Relaxed structures: VW2NbS8

Biaxial strain was applied to VW2NbS8 in the (010) plane. Positive strain is tensile. Indices refer to the conventional cell of the ordered crystal (Pmm2). The atoms and the rest of the lattice relaxed, so that the only stress is the imposed one.

VW2NbS8 (Pmm2), -1.5% biaxial strain in the (010) plane, spin-polarized, relaxed in PBE+D3(BJ) (VASP):
{"group": "Pmm2", "cell": {"a": 3.14, "b": 11.924, "c": 5.448}, "sites": [["Nb", "1d", 0.5, 0.5, 0.1706], ["S", "2g", 0, 0.1282, 0.6611], ["S", "2g", 0, 0.3643, 0.3358], ["S", "2h", 0.5, 0.1274, 0.175], ["S", "2h", 0.5, 0.3678, 0.8284], ["V", "1a", 0, 0, 0.3295], ["W", "1b", 0, 0.5, 0.6603], ["W", "1c", 0.5, 0, 0.8389]]}

VW2NbS8 (Pmm2), -0.75% biaxial strain in the (010) plane, spin-polarized, relaxed in PBE+D3(BJ) (VASP):
{"group": "Pmm2", "cell": {"a": 3.164, "b": 11.9, "c": 5.49}, "sites": [["Nb", "1d", 0.5, 0.5, 0.1708], ["S", "2g", 0, 0.1278, 0.6615], ["S", "2g", 0, 0.3649, 0.3362], ["S", "2h", 0.5, 0.1269, 0.1746], ["S", "2h", 0.5, 0.3682, 0.8283], ["V", "1a", 0, 0, 0.3293], ["W", "1b", 0, 0.5, 0.6604], ["W", "1c", 0.5, 0, 0.8385]]}

VW2NbS8 (Pmm2), +0.75% biaxial strain in the (010) plane, spin-polarized, relaxed in PBE+D3(BJ) (VASP):
{"group": "Pmm2", "cell": {"a": 3.212, "b": 11.854, "c": 5.573}, "sites": [["Nb", "1d", 0.5, 0.5, 0.171], ["S", "2g", 0, 0.127, 0.662], ["S", "2g", 0, 0.3661, 0.3369], ["S", "2h", 0.5, 0.1259, 0.1736], ["S", "2h", 0.5, 0.3692, 0.8279], ["V", "1a", 0, 0, 0.3295], ["W", "1b", 0, 0.5, 0.661], ["W", "1c", 0.5, 0, 0.8377]]}

VW2NbS8 (Pmm2), +1.5% biaxial strain in the (010) plane, spin-polarized, relaxed in PBE+D3(BJ) (VASP):
{"group": "Pmm2", "cell": {"a": 3.236, "b": 11.823, "c": 5.614}, "sites": [["Nb", "1d", 0.5, 0.5, 0.171], ["S", "2g", 0, 0.1268, 0.6621], ["S", "2g", 0, 0.3666, 0.3375], ["S", "2h", 0.5, 0.1255, 0.1728], ["S", "2h", 0.5, 0.3695, 0.8279], ["V", "1a", 0, 0, 0.3295], ["W", "1b", 0, 0.5, 0.6619], ["W", "1c", 0.5, 0, 0.837]]}

VW2NbS8 (Pmm2), +1.5% biaxial strain in the (010) plane, other dimensions held, spin-polarized, relaxed in PBE+D3(BJ) (VASP):
{"group": "Pmm2", "cell": {"a": 3.236, "b": 11.878, "c": 5.614}, "sites": [["Nb", "1d", 0.5, 0.5, 0.1711], ["S", "2g", 0, 0.1263, 0.6621], ["S", "2g", 0, 0.3672, 0.3375], ["S", "2h", 0.5, 0.125, 0.1728], ["S", "2h", 0.5, 0.3701, 0.8279], ["V", "1a", 0, 0, 0.3295], ["W", "1b", 0, 0.5, 0.6618], ["W", "1c", 0.5, 0, 0.837]]}
